Relaxed structures: VRuSi

In VRuSi, every V atom was replaced by Zr, Nb or W. Each began in the structure of VRuSi, and the atoms and the lattice relaxed within its symmetry.

ZrRuSi (F-43m), unstable to distortion according to a learned potential, relaxed in PBEsol:
{"group": "F-43m", "cell": {"a": 6.0}, "sites": [["Ru", "4a", 0, 0, 0], ["Si", "4c", 0.25, 0.25, 0.25], ["Zr", "4d", 0.25, 0.25, 0.75]]}

ZrRuSi (F-43m), unstable to distortion according to a learned potential, relaxed in r2SCAN:
{"group": "F-43m", "cell": {"a": 6.038}, "sites": [["Ru", "4a", 0, 0, 0], ["Si", "4c", 0.25, 0.25, 0.25], ["Zr", "4d", 0.25, 0.25, 0.75]]}

NbRuSi (F-43m), relaxed in r2SCAN:
{"group": "F-43m", "cell": {"a": 5.886}, "sites": [["Nb", "4d", 0.25, 0.25, 0.75], ["Ru", "4a", 0, 0, 0], ["Si", "4c", 0.25, 0.25, 0.25]]}

NbRuSi (F-43m), held on the lattice of VRuSi, relaxed in r2SCAN:
{"group": "F-43m", "cell": {"a": 5.683}, "sites": [["Nb", "4d", 0.25, 0.25, 0.75], ["Ru", "4a", 0, 0, 0], ["Si", "4c", 0.25, 0.25, 0.25]]}
